Relaxed structures from a DFT study of Gd on Ti's site in TiO2 (I41/amd)

They can include metastable forms and reference structures, such as a clean host or a free molecule. Learned potentials proposed many of the starting structures, and made any amorphous part.

A periodic cell (GdO48Ti23, charge -1), relaxed in r2SCAN:
72
Lattice="0 0 9.58 -7.5551 7.5551 0 -9.4438 -1.8888 4.79" pbc="T T T"
Ti -7.541 6.559 1.148
Ti -3.83 2.849 1.248
O -5.688 2.84 1.635
O -9.435 6.601 1.577
O -7.58 2.871 3.173
O -11.332 6.659 3.18
O -7.537 6.685 3.151
O -3.864 2.833 3.291
Ti -9.459 2.843 3.502
Ti -5.651 -0.941 3.597
Ti -5.692 2.814 3.636
Ti -9.427 6.629 3.551
O -9.441 0.94 3.724
O -9.424 4.808 3.895
O -5.734 0.928 4.032
O -1.923 0.971 4.012
O -13.218 4.72 4.004
O -5.718 4.723 4.008
O -9.438 -1.106 5.408
O -9.508 2.994 5.409
O -5.647 -0.947 5.589
O -13.252 2.842 5.587
O -5.662 2.824 5.607
O -9.456 6.634 5.55
Ti -9.459 4.774 5.934
Gd -9.443 0.944 5.986
Ti -5.613 0.93 6.042
Ti -1.88 0.954 5.987
Ti -13.221 4.723 5.988
Ti -5.675 4.716 5.986
O -3.755 0.947 6.423
O -15.105 4.705 6.387
O -7.568 4.721 6.364
O -11.341 4.764 6.39
O -7.394 0.935 6.572
O -11.494 0.976 6.566
O -9.454 4.641 7.939
O -1.858 0.894 7.954
O -13.219 4.714 7.972
O -5.661 4.66 7.964
O -5.57 0.932 8.079
O -9.438 0.944 8.249
Ti -7.57 4.692 8.341
Ti -3.754 0.96 8.425
Ti -15.112 4.708 8.38
Ti -11.326 4.736 8.378
Ti -7.549 0.93 8.477
Ti -11.36 0.953 8.471
O -7.542 6.517 8.683
O -7.491 -0.97 8.811
O -7.505 2.805 8.81
O -3.697 2.847 8.827
O -11.382 2.855 8.808
O -11.27 6.606 8.8
O -7.552 4.701 10.341
O -11.379 0.961 10.45
O -3.781 0.956 10.4
O -15.096 4.704 10.374
O -11.359 4.743 10.371
O -7.513 0.93 10.457
Ti -7.525 -0.972 10.78
Ti -7.562 2.826 10.78
Ti -11.363 2.864 10.775
Ti -11.324 6.619 10.777
O -9.428 -0.986 11.099
O -9.46 2.879 11.103
O -5.646 -0.956 11.184
O -13.243 2.853 11.18
O -7.529 -1.005 12.747
O -11.356 2.891 12.744
Ti -9.432 -0.973 13.081
Ti -13.234 2.829 13.175

A periodic cell (GdO48Ti23, charge +1), relaxed in r2SCAN:
72
Lattice="0 0 9.58 -7.5551 7.5551 0 -9.4438 -1.8888 4.79" pbc="T T T"
Ti -3.89 2.815 1.217
Ti -7.421 6.579 1.222
O -5.724 2.864 1.631
O -9.364 6.847 1.553
O -7.604 2.869 3.129
O -11.303 6.689 3.123
O -7.503 6.713 3.185
O -3.919 2.881 3.311
Ti -9.451 2.992 3.481
Ti -9.4 6.713 3.535
Ti -5.605 -0.998 3.558
O -9.511 0.98 3.747
Ti -5.764 2.793 3.651
O -9.489 4.862 3.873
O -5.77 0.893 3.999
O -13.239 4.689 3.988
O -1.929 0.993 4.053
O -5.751 4.693 4.062
O -9.191 3.075 5.404
O -5.462 -1.034 5.533
O -8.585 -0.846 5.631
O -13.117 2.782 5.573
O -5.898 2.752 5.631
O -9.473 6.668 5.552
Ti -5.639 0.809 5.962
Ti -1.908 0.963 6.03
Gd -9.61 1.106 5.987
Ti -5.712 4.645 6.024
Ti -13.158 4.655 5.986
Ti -9.427 4.835 5.966
O -7.652 0.089 6.359
O -3.836 0.959 6.362
O -15.021 4.511 6.442
O -11.282 4.621 6.402
O -7.556 4.901 6.454
O -11.577 0.686 6.573
O -5.832 0.962 7.853
O -1.938 0.952 7.974
O -13.189 4.738 7.984
O -5.692 4.733 8.024
O -9.436 4.781 7.981
O -9.483 1.01 8.228
Ti -3.85 0.961 8.354
Ti -15.055 4.661 8.416
Ti -11.312 4.74 8.398
Ti -7.573 4.793 8.41
Ti -11.487 0.956 8.495
Ti -7.679 0.874 8.553
O -11.346 6.636 8.743
O -7.517 -0.998 8.845
O -3.837 2.823 8.784
O -11.387 2.855 8.807
O -7.567 2.88 8.788
O -7.57 6.775 8.912
O -3.96 0.944 10.311
O -7.55 0.933 10.411
O -15.055 4.668 10.405
O -11.289 4.765 10.372
O -7.577 4.778 10.404
O -11.4 0.964 10.459
Ti -7.574 2.846 10.733
Ti -11.258 6.657 10.743
Ti -7.445 -1.057 10.776
Ti -11.366 2.868 10.779
O -9.434 -0.953 11.141
O -9.465 2.897 11.095
O -5.615 -0.994 11.15
O -13.265 2.785 11.184
O -7.503 -0.983 12.71
O -11.354 2.887 12.746
Ti -9.373 -0.822 12.995
Ti -13.239 2.813 13.157

A periodic cell (GdO48Ti23, charge +3, atomic moments summing to 1.7 μB), relaxed in r2SCAN:
72
Lattice="0 0 9.58 -7.5551 7.5551 0 -9.4438 -1.8888 4.79" pbc="T T T"
Ti -3.857 2.842 1.239
Ti -7.511 6.314 1.21
O -9.355 6.831 1.491
O -5.743 2.826 1.654
O -7.507 6.703 3.13
O -11.283 6.774 3.137
O -7.706 2.635 3.183
O -3.965 2.846 3.317
Ti -9.493 3.282 3.409
Ti -9.389 6.883 3.463
Ti -5.581 -0.965 3.589
Ti -5.843 2.771 3.637
O -9.385 5 3.699
O -5.76 0.899 4.028
O -1.763 1.103 4
O -13.156 4.7 3.981
O -5.838 4.671 4
O -9.381 0.473 4.205
O -9.467 -0.492 5.168
O -9.461 3.205 5.287
O -9.509 6.724 5.461
O -5.586 -0.973 5.562
O -13.28 2.825 5.593
O -5.797 2.784 5.618
Ti -5.644 0.883 6.009
Ti -1.927 1.032 5.989
Ti -13.215 4.706 5.961
Ti -5.678 4.657 5.997
Ti -9.471 4.953 5.973
O -15.121 4.774 6.335
O -3.764 0.95 6.404
Gd -9.443 1.438 6.382
O -11.333 4.778 6.384
O -7.568 4.816 6.42
O -7.436 0.7 6.6
O -11.504 0.917 6.612
O -1.802 0.908 7.921
O -9.454 4.701 7.909
O -13.225 4.64 7.953
O -5.687 4.571 8.003
O -5.537 1.029 8.058
Ti -7.568 4.561 8.339
Ti -3.684 0.984 8.41
Ti -15.096 4.634 8.366
Ti -11.351 4.769 8.365
Ti -7.305 0.8 8.498
Ti -11.642 1.036 8.52
O -9.426 0.931 8.579
O -7.454 -1.025 8.803
O -7.704 2.709 8.755
O -3.628 2.844 8.835
O -11.299 2.865 8.778
O -7.529 6.47 8.85
O -11.278 6.632 8.764
O -15.046 4.641 10.346
O -3.847 0.965 10.365
O -7.576 4.58 10.419
O -11.291 4.759 10.363
O -7.405 0.836 10.463
O -11.498 0.997 10.475
Ti -11.276 6.648 10.74
Ti -7.409 -1.081 10.759
Ti -7.603 2.639 10.797
Ti -11.374 2.895 10.782
O -9.396 -1.082 11.026
O -9.484 2.832 11.08
O -5.592 -1.029 11.178
O -13.258 2.856 11.2
O -7.514 -1.088 12.73
Ti -9.367 -1.322 12.837
O -11.316 2.838 12.751
Ti -13.234 2.814 13.178

A periodic cell (GdO48Ti23, atomic moments summing to 0.8 μB), relaxed in r2SCAN:
72
Lattice="0 0 9.58 -7.5551 7.5551 0 -9.4438 -1.8888 4.79" pbc="T T T"
Ti -7.536 6.548 1.165
Ti -3.85 2.852 1.258
O -9.431 6.634 1.585
O -5.712 2.861 1.662
O -7.538 6.71 3.149
O -7.62 2.722 3.211
O -11.325 6.658 3.187
O -3.868 2.834 3.295
Ti -9.471 3.039 3.477
Ti -5.641 -0.938 3.607
Ti -9.425 6.705 3.554
Ti -5.694 2.8 3.656
O -9.392 4.854 3.887
O -5.698 0.922 4.049
O -1.925 0.999 4.025
O -13.215 4.723 4.003
O -5.765 4.71 4.008
O -9.385 -1.118 5.375
O -9.523 3.006 5.383
O -5.652 -0.951 5.598
O -13.256 2.845 5.597
O -5.638 2.818 5.622
O -9.457 6.644 5.559
Gd -9.446 0.94 5.933
Ti -1.871 0.979 5.988
Ti -13.22 4.723 5.996
Ti -5.67 4.71 5.991
Ti -9.455 4.782 5.957
Ti -5.597 0.922 6.056
O -3.732 0.923 6.445
O -15.103 4.69 6.396
O -7.564 4.699 6.374
O -11.337 4.775 6.397
O -7.398 0.941 6.554
O -11.497 0.985 6.551
O -9.452 4.612 7.94
O -1.821 1.047 7.991
O -13.218 4.715 7.983
O -5.666 4.657 7.974
O -5.573 0.926 8.08
O -9.444 0.936 8.206
Ti -7.567 4.624 8.343
Ti -3.757 0.978 8.436
Ti -15.11 4.693 8.382
Ti -11.328 4.755 8.38
Ti -7.554 0.905 8.453
Ti -11.365 0.989 8.453
O -7.579 6.474 8.67
O -7.483 -0.976 8.811
O -7.503 2.778 8.823
O -11.384 2.866 8.812
O -3.728 2.854 8.842
O -11.215 6.624 8.799
O -7.545 4.69 10.348
O -7.542 0.917 10.447
O -11.359 0.975 10.443
O -3.808 0.962 10.41
O -15.082 4.693 10.374
O -11.37 4.753 10.373
Ti -7.511 -0.976 10.767
Ti -7.569 2.8 10.784
Ti -11.37 2.866 10.769
Ti -11.321 6.624 10.78
O -9.421 -1.055 11.089
O -9.464 2.954 11.096
O -5.648 -0.959 11.197
O -13.237 2.862 11.198
O -7.543 -0.944 12.761
O -11.341 2.831 12.761
Ti -9.414 -1.152 13.048
O -9.439 0.944 13.141
Ti -13.243 2.831 13.19

A periodic cell (GdO48Ti23, charge +2, atomic moments summing to 0.9 μB), relaxed in r2SCAN:
72
Lattice="0 0 9.58 -7.5551 7.5551 0 -9.4438 -1.8888 4.79" pbc="T T T"
Ti -3.917 2.824 1.203
Ti -7.533 6.439 1.243
O -5.745 2.859 1.646
O -9.388 6.872 1.557
O -11.314 6.662 3.125
O -7.622 2.822 3.155
O -7.536 6.678 3.198
O -3.918 2.859 3.33
Ti -9.473 2.984 3.515
Ti -5.62 -0.988 3.573
Ti -5.765 2.798 3.647
Ti -9.434 6.705 3.559
O -9.455 0.861 3.785
O -9.474 4.821 3.878
O -5.775 0.895 4.003
O -1.927 0.989 4.026
O -13.207 4.697 3.993
O -5.765 4.694 4.04
O -9.277 3.017 5.443
O -5.447 -1.003 5.55
O -9.509 6.65 5.54
O -13.225 2.806 5.584
O -5.887 2.773 5.631
O -8.127 -0.75 5.681
Ti -5.542 0.874 5.959
Gd -9.631 1.035 5.976
Ti -1.904 0.968 5.981
Ti -13.164 4.684 5.984
Ti -5.7 4.662 6.008
Ti -9.443 4.816 5.976
O -7.511 0.258 6.353
O -3.784 1.004 6.364
O -11.299 4.617 6.402
O -15.088 4.658 6.399
O -7.565 4.87 6.448
O -11.598 0.761 6.565
O -1.921 0.903 7.945
O -5.772 0.986 7.872
O -13.212 4.687 7.967
O -5.699 4.748 8.016
O -9.44 4.801 7.976
O -9.451 0.962 8.196
Ti -3.837 0.955 8.37
Ti -15.087 4.671 8.399
Ti -11.33 4.734 8.393
Ti -7.57 4.744 8.39
Ti -11.501 0.973 8.49
Ti -7.656 0.904 8.569
O -11.373 6.625 8.746
O -7.485 -0.984 8.796
O -3.81 2.828 8.798
O -11.366 2.851 8.807
O -7.561 2.871 8.792
O -7.53 6.799 8.981
O -3.947 0.946 10.317
O -7.553 0.916 10.423
O -11.396 0.965 10.444
O -15.064 4.669 10.372
O -7.64 4.71 10.418
O -11.283 4.753 10.375
Ti -11.284 6.644 10.738
Ti -7.425 -1.064 10.752
Ti -7.601 2.789 10.789
Ti -11.371 2.863 10.788
O -9.435 -0.976 11.054
O -5.613 -0.982 11.146
O -9.48 2.856 11.126
O -13.266 2.797 11.187
O -7.511 -1.047 12.673
O -11.357 2.834 12.769
Ti -9.41 -0.897 12.887
Ti -13.25 2.822 13.17

A periodic cell (GdO48Ti23, charge +2, atomic moments summing to 0.9 μB), relaxed in r2SCAN:
72
Lattice="0 0 9.58 -7.5551 7.5551 0 -9.4438 -1.8888 4.79" pbc="T T T"
Ti -4.112 2.876 0.881
Ti -7.544 6.553 1.152
O -9.439 6.613 1.596
O -5.749 2.863 1.665
O -3.403 2.756 3.049
O -7.652 2.832 3.247
O -7.537 6.639 3.16
O -11.311 6.655 3.175
Ti -5.633 -0.877 3.567
Ti -9.582 2.808 3.58
Ti -5.929 2.845 3.633
Ti -9.419 6.593 3.566
O -9.499 0.948 3.818
O -5.583 4.685 3.949
O -9.411 4.769 3.939
O -5.544 1.007 3.972
O -13.241 4.779 3.978
O -1.879 0.988 4.066
O -9.507 -1.09 5.454
O -13.262 2.849 5.533
O -9.751 2.941 5.473
O -5.699 -0.898 5.551
O -5.693 2.84 5.571
O -9.455 6.597 5.577
Ti -9.483 4.73 5.948
Ti -5.623 0.963 6.005
Ti -5.717 4.73 5.963
Ti -13.237 4.788 5.975
Ti -1.854 0.828 6.06
Gd -9.537 0.91 6.125
O -7.604 4.659 6.345
O -3.748 0.942 6.389
O -15.109 4.727 6.373
O -11.374 4.823 6.399
O -7.451 0.996 6.517
O -11.92 1.043 6.88
O -5.709 4.723 7.929
O -5.567 0.896 8.016
O -1.851 0.876 7.99
O -9.48 4.604 7.95
O -13.226 4.713 7.955
Ti -3.701 0.884 8.346
O -9.353 0.963 8.329
Ti -7.61 4.719 8.343
Ti -15.113 4.722 8.361
Ti -11.358 4.733 8.365
Ti -7.388 0.922 8.454
O -3.861 2.862 8.655
O -7.533 6.538 8.696
O -7.471 -0.961 8.797
O -7.46 2.812 8.821
O -11.285 6.603 8.787
Ti -11.044 0.96 8.901
O -11.407 2.831 8.869
O -3.728 1.011 10.341
O -15.145 4.697 10.34
O -7.589 4.698 10.341
O -7.513 0.936 10.437
O -11.364 4.787 10.378
O -11.269 0.962 10.676
Ti -7.682 2.826 10.725
Ti -7.524 -0.967 10.769
Ti -11.41 2.99 10.831
Ti -11.305 6.662 10.785
O -9.407 -1.004 11.145
O -5.637 -0.919 11.169
O -13.269 2.89 11.155
O -9.492 2.906 11.153
O -7.517 -0.91 12.758
O -11.416 2.931 12.769
Ti -9.38 -0.949 13.133
Ti -13.314 2.961 13.117

A periodic cell (GdO48Ti23, charge +1), relaxed in r2SCAN:
72
Lattice="0 0 9.58 -7.5551 7.5551 0 -9.4438 -1.8888 4.79" pbc="T T T"
Ti -4.025 2.877 1.005
Ti -7.544 6.551 1.156
O -9.438 6.626 1.596
O -5.731 2.857 1.677
O -3.444 2.745 2.978
O -7.634 2.849 3.241
O -7.536 6.633 3.156
O -11.32 6.677 3.183
Ti -5.64 -0.891 3.574
Ti -9.568 2.815 3.572
Ti -5.901 2.846 3.619
Ti -9.423 6.612 3.567
O -9.494 0.95 3.793
O -9.412 4.787 3.937
O -5.599 0.997 3.986
O -5.613 4.699 3.961
O -13.235 4.769 3.982
O -1.826 0.958 4.084
O -9.468 -1.1 5.447
O -13.306 2.862 5.541
O -9.67 2.955 5.46
O -5.686 -0.908 5.564
O -5.675 2.838 5.574
O -9.483 6.603 5.587
Ti -9.475 4.742 5.946
Ti -1.87 0.856 6.049
Ti -5.638 0.961 6.015
Ti -5.703 4.727 5.967
Ti -13.235 4.771 5.976
Gd -9.584 0.917 6.095
O -7.59 4.682 6.349
O -3.757 0.946 6.403
O -15.11 4.731 6.379
O -11.368 4.786 6.398
O -7.463 0.979 6.518
O -11.77 1.031 6.792
O -5.695 4.695 7.938
O -5.593 0.934 8.027
O -1.863 0.886 7.996
O -9.474 4.626 7.95
O -13.229 4.719 7.964
O -9.398 0.974 8.32
Ti -7.604 4.722 8.34
Ti -7.435 0.929 8.45
Ti -3.723 0.909 8.37
Ti -15.11 4.722 8.368
Ti -11.355 4.732 8.369
O -3.779 2.864 8.727
O -7.535 6.539 8.69
O -7.492 -0.954 8.8
Ti -11.144 0.949 8.79
O -7.492 2.815 8.819
O -11.295 6.607 8.785
O -11.395 2.858 8.877
O -3.787 0.98 10.342
O -15.133 4.701 10.349
O -7.576 4.696 10.343
O -7.514 0.935 10.444
O -11.353 4.782 10.39
O -11.329 0.961 10.6
Ti -7.662 2.822 10.728
Ti -7.534 -0.963 10.776
Ti -11.403 2.971 10.815
Ti -11.315 6.665 10.786
O -9.415 -1.006 11.144
O -5.644 -0.94 11.181
O -13.263 2.886 11.165
O -9.48 2.891 11.15
O -7.528 -0.92 12.759
O -11.4 2.927 12.771
Ti -9.396 -0.954 13.127
Ti -13.296 2.923 13.14

A periodic cell (GdO96Ti47, charge -1), relaxed in r2SCAN:
144
Lattice="0 -7.5551 9.58 0 7.5551 9.58 -11.3326 -7.5551 0" pbc="T T T"
O -3.783 -2.83 0.796
Ti -7.492 -4.726 1.254
O -5.626 -4.722 1.64
O -1.893 -0.969 1.602
O -3.741 -4.721 3.195
O -3.781 -0.92 3.187
O -0.002 -0.918 3.17
O -7.466 -4.724 3.285
Ti -9.452 -8.492 3.588
Ti -5.639 -4.721 3.642
Ti -5.669 -0.943 3.599
Ti -1.885 -0.941 3.587
Ti -9.426 -4.721 3.68
O -9.41 -6.617 4.022
O -5.616 -6.62 4.022
O -5.619 -2.822 4.021
O -1.889 -2.827 3.988
O -1.922 0.937 4.02
O -9.428 -8.499 5.582
O -5.658 -4.721 5.616
O -1.882 -4.722 5.578
O -5.669 -0.943 5.596
O -1.907 -0.946 5.581
O -9.359 -4.721 5.653
O -1.976 2.833 5.652
Ti -9.438 -10.38 5.974
Ti -9.423 -6.616 6.001
Ti -5.657 -6.617 5.999
Ti -9.425 -2.824 6
Ti -5.659 -2.825 5.998
Ti -1.899 -2.829 5.974
Ti -5.677 0.937 5.999
Ti -1.909 0.936 6
O -0.002 -2.784 6.323
O -7.536 -6.639 6.406
O -3.779 -6.605 6.4
O -7.538 -2.804 6.406
O -3.781 -2.836 6.399
O -3.798 0.917 6.405
O 0 0.969 6.36
O -0.002 4.696 6.36
O -9.438 -10.359 7.955
O -9.427 -6.589 7.971
O -5.658 -6.606 7.993
O -1.899 -6.639 7.954
O -9.429 -2.85 7.97
O -5.659 -2.835 7.991
O -1.899 -2.8 7.952
O -5.677 0.949 7.991
O -1.906 0.96 7.97
O -1.907 4.707 7.971
Ti -0.002 -2.817 8.301
Ti 0.001 0.958 8.332
Ti -0.003 4.707 8.332
Ti -7.562 -10.4 8.395
Ti -7.548 -6.615 8.393
Ti -3.775 -6.598 8.396
Ti -7.549 -2.834 8.392
Ti -3.775 -2.835 8.395
Ti -7.563 0.949 8.395
Ti -3.787 0.947 8.391
O 0.001 -4.721 8.517
O -11.324 -8.426 8.694
O -11.331 -1.016 8.693
O -7.558 -8.503 8.797
O -3.779 -8.494 8.798
O -7.545 -4.723 8.796
O -3.758 -4.717 8.815
O -7.556 -0.944 8.798
O -3.779 -0.942 8.798
O -3.787 2.836 8.794
O 0 2.834 8.769
O -0.011 -6.774 10.214
O -0.023 -2.669 10.212
O -0.004 0.968 10.341
O -0.003 4.699 10.341
O -7.531 -10.391 10.381
O -7.557 -6.613 10.377
O -3.803 -6.606 10.382
O -7.555 -2.834 10.377
O -3.804 -2.83 10.381
O -7.535 0.943 10.381
O -3.784 0.947 10.375
Ti -0.003 -0.892 10.733
Ti -0.002 6.558 10.734
Ti -7.557 -8.506 10.782
Ti -3.781 -8.493 10.783
Ti -7.577 -4.725 10.783
Ti -3.842 -4.717 10.832
Gd -0.002 -4.722 10.788
Ti -7.556 -0.945 10.783
Ti -3.781 -0.942 10.783
Ti -3.759 2.837 10.783
Ti -0.002 2.833 10.755
O -9.446 -8.483 11.181
O -5.669 -8.499 11.193
O -9.455 -4.721 11.177
O -5.709 -4.721 11.221
O -9.445 -0.965 11.183
O -5.669 -0.942 11.195
O -1.894 -0.916 11.184
O -1.881 2.833 11.177
O -9.275 -12.272 11.352
O -2.061 -4.718 11.351
O -7.558 -8.518 12.767
O -7.595 -4.721 12.775
O -3.781 -0.966 12.768
O -0.003 -0.97 12.751
O -7.557 -0.924 12.768
O -0.002 2.834 12.755
O -3.868 -4.723 12.867
O 0 -4.722 13.055
Ti -9.453 -8.502 13.169
Ti -9.46 -4.719 13.176
Ti -5.7 -4.72 13.222
Ti -1.885 -0.95 13.168
Ti -5.669 -0.943 13.181
Ti -1.879 2.832 13.176
Ti -1.918 -4.722 13.259
O -9.41 -10.379 13.602
O -9.448 -6.615 13.569
O -5.719 -6.619 13.601
O -9.448 -2.825 13.57
O -5.718 -2.823 13.602
O -1.923 -2.826 13.602
O -1.889 0.937 13.57
O -9.43 -8.497 15.161
O -9.455 -4.721 15.158
O -5.679 -4.721 15.196
O -5.668 -0.944 15.176
O -1.908 -0.944 15.162
Ti -9.437 -6.613 15.555
Ti -5.678 -2.826 15.579
Ti -1.911 -2.826 15.581
Ti -1.898 0.937 15.553
O -0.002 0.895 15.904
O -7.556 -6.607 15.98
O -7.557 -2.838 15.98
O -3.799 -2.805 15.986
O -9.438 -6.639 17.534
O -5.678 -2.836 17.572
Ti -0.005 0.924 17.882
Ti -3.788 -2.827 17.972
O -7.577 -4.725 18.394

A periodic cell (GdO96Ti47, charge +1), relaxed in r2SCAN:
144
Lattice="0 -7.5551 9.58 0 7.5551 9.58 -11.3326 -7.5551 0" pbc="T T T"
O -3.802 -2.828 0.808
Ti -7.551 -4.723 1.227
O -5.662 -4.722 1.629
O -1.899 -0.971 1.621
O -3.772 -4.724 3.194
O -3.775 -0.913 3.192
O -0.007 -0.918 3.186
O -7.486 -4.73 3.258
Ti -9.454 -8.496 3.601
Ti -5.634 -4.723 3.633
Ti -1.885 -0.95 3.6
Ti -9.33 -4.722 3.679
O -9.404 -6.617 4.026
O -5.631 -6.627 4.008
O -5.638 -2.816 4.006
O -1.898 -2.832 3.997
O -1.871 0.924 4.112
O -9.425 -8.503 5.593
O -5.673 -4.722 5.601
O -1.905 -4.729 5.58
O -1.907 -0.981 5.617
O -5.686 -0.923 5.574
O -9.367 -4.724 5.656
O -1.892 2.825 5.84
Ti -9.442 -10.376 5.989
Ti -9.43 -6.618 6.009
Ti -5.671 -6.623 5.981
Ti -1.889 -2.86 5.99
Ti -9.435 -2.828 6.007
Ti -5.682 -2.819 5.979
Ti -5.666 0.942 6.007
Ti -1.895 0.831 6.094
O -0.002 -2.808 6.348
O -11.321 -6.632 6.407
O -7.541 -6.647 6.406
O -3.785 -6.634 6.376
O -11.325 -2.829 6.4
O -7.544 -2.799 6.409
O -3.791 -2.819 6.378
O -3.787 0.925 6.424
O -9.438 -10.375 7.964
O -9.414 -6.568 7.989
O -5.665 -6.624 7.977
O -1.899 -6.629 7.959
O -9.419 -2.871 7.992
O -5.667 -2.815 7.976
O -1.903 -2.815 7.957
O -1.896 0.902 8.03
O -5.676 0.958 7.987
O -1.9 4.754 8.03
Ti -11.331 -10.396 8.339
Ti -3.775 -6.665 8.341
Ti -3.785 -2.774 8.339
Ti -7.57 -10.399 8.395
Ti -11.302 -6.616 8.375
Ti -7.538 -6.634 8.388
Ti -11.31 -2.838 8.37
Ti -7.546 -2.811 8.389
Ti -7.56 0.949 8.397
Ti -3.791 0.956 8.404
O -0.008 -4.724 8.605
O -11.27 -8.447 8.733
O -3.828 -4.72 8.721
O -11.287 -1.001 8.726
O -7.557 -8.505 8.801
O -3.795 -8.508 8.792
O -7.536 -4.722 8.812
O -7.556 -0.94 8.804
O -3.794 -0.935 8.792
O -3.777 2.834 8.802
O -0.016 2.83 8.791
O -0.082 -6.752 10.257
O -3.787 -6.6 10.337
O -3.819 -2.84 10.342
O -0.12 -2.696 10.255
O -7.546 -10.389 10.386
O -7.573 -6.609 10.383
O -7.566 -2.835 10.388
O -7.553 0.943 10.385
O -3.805 0.94 10.386
O -0.01 0.959 10.373
O -0.011 4.702 10.368
Ti -4.037 -4.716 10.588
Ti -7.675 -4.722 10.734
Ti -0.054 2.832 10.744
Ti -7.563 -8.504 10.792
Ti -3.777 -8.494 10.793
Ti -7.562 -0.941 10.793
Ti -3.782 -0.94 10.792
Ti -0.003 -0.909 10.754
Ti -3.804 2.835 10.78
Ti 0.001 6.567 10.754
Gd -0.148 -4.723 10.895
O -9.451 -8.514 11.194
O -5.668 -8.486 11.193
O -9.48 -4.721 11.204
O -5.671 -0.951 11.195
O -9.447 -0.944 11.194
O -1.905 -0.918 11.203
O -1.911 2.828 11.183
O -9.366 -12.271 11.324
O -5.745 -4.725 11.257
O -2.333 -4.684 11.608
O -3.455 -4.809 12.575
O -7.553 -8.459 12.776
O -7.637 -4.723 12.835
O -7.554 -0.974 12.78
O -3.778 -0.971 12.772
O -0.009 -0.998 12.771
O -0.043 2.833 12.769
O -11.298 -12.264 13.125
Ti -9.456 -8.502 13.18
Ti -5.665 -8.482 13.171
Ti -9.57 -4.72 13.228
Ti -5.901 -4.716 13.216
Ti -5.667 -0.958 13.173
Ti -1.889 -0.955 13.18
Ti -1.92 2.824 13.176
O -9.386 -10.38 13.61
O -9.482 -6.615 13.58
O -5.594 -6.569 13.568
Ti -1.709 -4.731 13.609
O -5.601 -2.87 13.567
O -9.479 -2.83 13.58
O -1.895 0.931 13.576
O -1.927 -2.833 13.693
O -9.432 -8.495 15.173
O -9.471 -4.723 15.17
O -5.686 -4.721 15.169
O -5.688 -0.966 15.156
O -1.894 -0.922 15.198
Ti -9.434 -6.624 15.569
Ti -5.672 -2.83 15.59
Ti -1.878 0.957 15.57
Ti -1.908 -2.736 15.671
O -11.331 -6.64 15.93
O -7.548 -6.594 15.974
O -7.55 -2.853 15.975
O -3.792 -2.817 16.007
O -9.435 -6.628 17.547
O -5.679 -2.848 17.569
Ti -11.323 -6.616 17.919
Ti -3.796 -2.84 17.988
O -7.577 -4.724 18.398
